Relaxed structures: Cd10Hg2SbSe11

A second Sb atom was put on Se sites at different distances from the first, in Sb-doped Cd5HgSe6. All runs used one cell of 24 atoms, in which the atoms and the lattice relaxed.

Cd10Hg2SbSe11 (R3), relaxed in r2SCAN:
{"group": "R3", "cell": {"a": 7.526, "c": 43.187}, "sites": [["Cd", "3a", 0, 0, 0.3344], ["Cd", "3a", 0, 0, 0.4997], ["Cd", "3a", 0, 0, 0.831], ["Cd", "3a", 0, 0, 0.9988], ["Cd", "9b", 0.0024, 0.6623, 0.7496], ["Cd", "9b", 0.0087, 0.674, 0.2518], ["Hg", "3a", 0, 0, 0.1666], ["Hg", "3a", 0, 0, 0.6699], ["Sb", "3a", 0, 0, 0.8946], ["Se", "3a", 0, 0, 0.0609], ["Se", "3a", 0, 0, 0.2294], ["Se", "3a", 0, 0, 0.3957], ["Se", "3a", 0, 0, 0.5621], ["Se", "3a", 0, 0, 0.7313], ["Se", "9b", 0.0039, 0.6704, 0.3134], ["Se", "9b", 0.0043, 0.6695, 0.1444]]}

Cd10Hg2SbSe11 (R3), relaxed in PBEsol:
{"group": "R3", "cell": {"a": 7.46, "c": 42.82}, "sites": [["Cd", "3a", 0, 0, 0.3344], ["Cd", "3a", 0, 0, 0.4997], ["Cd", "3a", 0, 0, 0.8309], ["Cd", "3a", 0, 0, 0.9988], ["Cd", "9b", 0.0025, 0.6624, 0.7496], ["Cd", "9b", 0.0088, 0.6742, 0.2518], ["Hg", "3a", 0, 0, 0.1667], ["Hg", "3a", 0, 0, 0.6698], ["Sb", "3a", 0, 0, 0.8945], ["Se", "3a", 0, 0, 0.0608], ["Se", "3a", 0, 0, 0.2293], ["Se", "3a", 0, 0, 0.3957], ["Se", "3a", 0, 0, 0.5621], ["Se", "3a", 0, 0, 0.7313], ["Se", "9b", 0.0041, 0.6704, 0.3133], ["Se", "9b", 0.0041, 0.6695, 0.1445]]}

Cd10Hg2SbSe11 (R3), relaxed in r2SCAN+D3(BJ)-ATM:
{"group": "R3", "cell": {"a": 7.491, "c": 43.031}, "sites": [["Cd", "3a", 0, 0, 0.0013], ["Cd", "3a", 0, 0, 0.1691], ["Cd", "3a", 0, 0, 0.5003], ["Cd", "3a", 0, 0, 0.6657], ["Cd", "9b", 0.0017, 0.6596, 0.0815], ["Cd", "9b", 0.0074, 0.6714, 0.5837], ["Hg", "3a", 0, 0, 0.3299], ["Hg", "3a", 0, 0, 0.8332], ["Sb", "3a", 0, 0, 0.1055], ["Se", "3a", 0, 0, 0.2685], ["Se", "3a", 0, 0, 0.438], ["Se", "3a", 0, 0, 0.6044], ["Se", "3a", 0, 0, 0.7705], ["Se", "3a", 0, 0, 0.9394], ["Se", "9b", 0.0005, 0.6628, 0.02], ["Se", "9b", 0.0012, 0.6635, 0.1889]]}

Cd5HgSbSe5 (R3), close pair, spin-polarized, relaxed in r2SCAN:
{"group": "R3", "cell": {"a": 7.501, "c": 44.017}, "sites": [["Cd", "3a", 0, 0, 0.0004], ["Cd", "3a", 0, 0, 0.3367], ["Cd", "3a", 0, 0, 0.496], ["Cd", "3a", 0, 0, 0.8298], ["Cd", "9b", 0.0013, 0.673, 0.2543], ["Cd", "9b", 0.0051, 0.6668, 0.7494], ["Hg", "3a", 0, 0, 0.1676], ["Hg", "3a", 0, 0, 0.6691], ["Sb", "3a", 0, 0, 0.5593], ["Sb", "3a", 0, 0, 0.8931], ["Se", "3a", 0, 0, 0.0607], ["Se", "3a", 0, 0, 0.2298], ["Se", "3a", 0, 0, 0.3966], ["Se", "3a", 0, 0, 0.7296], ["Se", "9b", 0.0045, 0.6672, 0.8096], ["Se", "9b", 0.0046, 0.6668, 0.981]]}

Cd5HgSbSe5 (R3), close pair, spin-polarized, relaxed in PBEsol:
{"group": "R3", "cell": {"a": 7.431, "c": 43.655}, "sites": [["Cd", "3a", 0, 0, 0.1702], ["Cd", "3a", 0, 0, 0.504], ["Cd", "3a", 0, 0, 0.6632], ["Cd", "3a", 0, 0, 0.9997], ["Cd", "9b", 0.0004, 0.6719, 0.9172], ["Cd", "9b", 0.0064, 0.668, 0.4123], ["Hg", "3a", 0, 0, 0.3309], ["Hg", "3a", 0, 0, 0.8322], ["Sb", "3a", 0, 0, 0.107], ["Sb", "3a", 0, 0, 0.4408], ["Se", "3a", 0, 0, 0.2704], ["Se", "3a", 0, 0, 0.6033], ["Se", "3a", 0, 0, 0.7704], ["Se", "3a", 0, 0, 0.9393], ["Se", "9b", 0.0006, 0.6713, 0.857], ["Se", "9b", 0.0046, 0.6668, 0.3524]]}

Cd5HgSbSe5 (R3), close pair, spin-polarized, relaxed in r2SCAN+D3(BJ)-ATM:
{"group": "R3", "cell": {"a": 7.461, "c": 43.88}, "sites": [["Cd", "3a", 0, 0, 0.0002], ["Cd", "3a", 0, 0, 0.3368], ["Cd", "3a", 0, 0, 0.4958], ["Cd", "3a", 0, 0, 0.8297], ["Cd", "9b", 0.0016, 0.6722, 0.2544], ["Cd", "9b", 0.0056, 0.6668, 0.7495], ["Hg", "3a", 0, 0, 0.1682], ["Hg", "3a", 0, 0, 0.6693], ["Sb", "3a", 0, 0, 0.5591], ["Sb", "3a", 0, 0, 0.893], ["Se", "3a", 0, 0, 0.0605], ["Se", "3a", 0, 0, 0.2299], ["Se", "3a", 0, 0, 0.3966], ["Se", "3a", 0, 0, 0.7297], ["Se", "9b", 0.0002, 0.6714, 0.3143], ["Se", "9b", 0.0054, 0.6673, 0.8095]]}

Cd5HgSbSe5 (R3), middle pair, relaxed in r2SCAN:
{"group": "R3", "cell": {"a": 7.558, "c": 43.485}, "sites": [["Cd", "3a", 0, 0, 0.3325], ["Cd", "3a", 0, 0, 0.5011], ["Cd", "3a", 0, 0, 0.8301], ["Cd", "3a", 0, 0, 0.9977], ["Cd", "9b", 0.0015, 0.6479, 0.7507], ["Cd", "9b", 0.0064, 0.6723, 0.2512], ["Hg", "3a", 0, 0, 0.1681], ["Hg", "3a", 0, 0, 0.6709], ["Sb", "3a", 0, 0, 0.7326], ["Sb", "3a", 0, 0, 0.8938], ["Se", "3a", 0, 0, 0.0602], ["Se", "3a", 0, 0, 0.2297], ["Se", "3a", 0, 0, 0.3945], ["Se", "3a", 0, 0, 0.5626], ["Se", "9b", 0.0026, 0.6692, 0.3122], ["Se", "9b", 0.0084, 0.6736, 0.1453]]}

Cd5HgSbSe5 (R3), middle pair, relaxed in PBEsol:
{"group": "R3", "cell": {"a": 7.498, "c": 42.99}, "sites": [["Cd", "3a", 0, 0, 0.3327], ["Cd", "3a", 0, 0, 0.5011], ["Cd", "3a", 0, 0, 0.8301], ["Cd", "3a", 0, 0, 0.9979], ["Cd", "9b", 0.0016, 0.6487, 0.7506], ["Cd", "9b", 0.0068, 0.673, 0.251], ["Hg", "3a", 0, 0, 0.1679], ["Hg", "3a", 0, 0, 0.67], ["Sb", "3a", 0, 0, 0.7324], ["Sb", "3a", 0, 0, 0.8941], ["Se", "3a", 0, 0, 0.0603], ["Se", "3a", 0, 0, 0.2297], ["Se", "3a", 0, 0, 0.3946], ["Se", "3a", 0, 0, 0.5627], ["Se", "9b", 0.0026, 0.6692, 0.3123], ["Se", "9b", 0.0077, 0.673, 0.1454]]}

Cd5HgSbSe5 (R3), middle pair, relaxed in r2SCAN+D3(BJ)-ATM:
{"group": "R3", "cell": {"a": 7.51, "c": 43.425}, "sites": [["Cd", "3a", 0, 0, 0.3323], ["Cd", "3a", 0, 0, 0.5012], ["Cd", "3a", 0, 0, 0.8297], ["Cd", "3a", 0, 0, 0.9976], ["Cd", "9b", 0.0016, 0.6465, 0.7509], ["Cd", "9b", 0.0056, 0.6712, 0.2514], ["Hg", "3a", 0, 0, 0.1684], ["Hg", "3a", 0, 0, 0.6715], ["Sb", "3a", 0, 0, 0.7329], ["Sb", "3a", 0, 0, 0.8932], ["Se", "3a", 0, 0, 0.0599], ["Se", "3a", 0, 0, 0.2298], ["Se", "3a", 0, 0, 0.3942], ["Se", "3a", 0, 0, 0.5625], ["Se", "9b", 0.0037, 0.6692, 0.3121], ["Se", "9b", 0.0092, 0.6747, 0.1452]]}

Cd5HgSbSe5 (R3), far pair, relaxed in r2SCAN:
{"group": "R3", "cell": {"a": 7.581, "c": 21.633}, "sites": [["Cd", "3a", 0, 0, 0.6638], ["Cd", "3a", 0, 0, 0.9971], ["Cd", "9b", 0.0057, 0.3457, 0.8348], ["Hg", "3a", 0, 0, 0.3377], ["Sb", "3a", 0, 0, 0.7915], ["Se", "3a", 0, 0, 0.1219], ["Se", "3a", 0, 0, 0.4614], ["Se", "9b", 0.0001, 0.3302, 0.2914]]}

Cd5HgSbSe5 (R3), far pair, relaxed in PBEsol:
{"group": "R3", "cell": {"a": 7.51, "c": 21.447}, "sites": [["Cd", "3a", 0, 0, 0.0029], ["Cd", "3a", 0, 0, 0.3361], ["Cd", "9b", 0.0126, 0.3389, 0.4985], ["Hg", "3a", 0, 0, 0.6625], ["Sb", "3a", 0, 0, 0.2084], ["Se", "3a", 0, 0, 0.5388], ["Se", "3a", 0, 0, 0.8783], ["Se", "9b", 0.0034, 0.3364, 0.3753]]}

Cd5HgSbSe5 (R3), far pair, relaxed in r2SCAN+D3(BJ)-ATM:
{"group": "R3", "cell": {"a": 7.543, "c": 21.555}, "sites": [["Cd", "3a", 0, 0, 0.6637], ["Cd", "3a", 0, 0, 0.9969], ["Cd", "9b", 0.0062, 0.3459, 0.8349], ["Hg", "3a", 0, 0, 0.3381], ["Sb", "3a", 0, 0, 0.7913], ["Se", "3a", 0, 0, 0.1215], ["Se", "3a", 0, 0, 0.4616], ["Se", "9b", 0.0001, 0.3298, 0.2913]]}

Cd5HgSe6 (R3), relaxed in r2SCAN+D3(BJ)-ATM:
{"group": "R3", "cell": {"a": 7.492, "c": 21.194}, "sites": [["Cd", "3a", 0, 0, 0.0004], ["Cd", "3a", 0, 0, 0.6666], ["Cd", "9b", 0.0001, 0.3344, 0.4999], ["Hg", "3a", 0, 0, 0.3338], ["Se", "3a", 0, 0, 0.1253], ["Se", "3a", 0, 0, 0.4597], ["Se", "3a", 0, 0, 0.7916], ["Se", "9b", 0.0022, 0.3337, 0.6249]]}
